Relaxed structures: Sc4TaP5

In Sc4TaP5, every Ta atom was replaced by V or Nb. Each began in the structure of Sc4TaP5, and the atoms and the lattice relaxed within its symmetry.

Sc4VP5 (Immm), spin-polarized, relaxed in PBEsol (VASP):
{"group": "Immm", "cell": {"a": 3.663, "b": 5.164, "c": 18.111}, "sites": [["P", "2d", 0, 0.5, 0], ["P", "4j", 0, 0.5, 0.2009], ["P", "4j", 0, 0.5, 0.4092], ["Sc", "4i", 0, 0, 0.1954], ["Sc", "4i", 0, 0, 0.4005], ["V", "2a", 0, 0, 0]]}

Sc4NbP5 (Immm), relaxed in PBEsol (VASP):
{"group": "Immm", "cell": {"a": 3.665, "b": 5.173, "c": 18.408}, "sites": [["Nb", "2a", 0, 0, 0], ["P", "2d", 0, 0.5, 0], ["P", "4j", 0, 0.5, 0.2], ["P", "4j", 0, 0.5, 0.403], ["Sc", "4i", 0, 0, 0.1974], ["Sc", "4i", 0, 0, 0.4005]]}
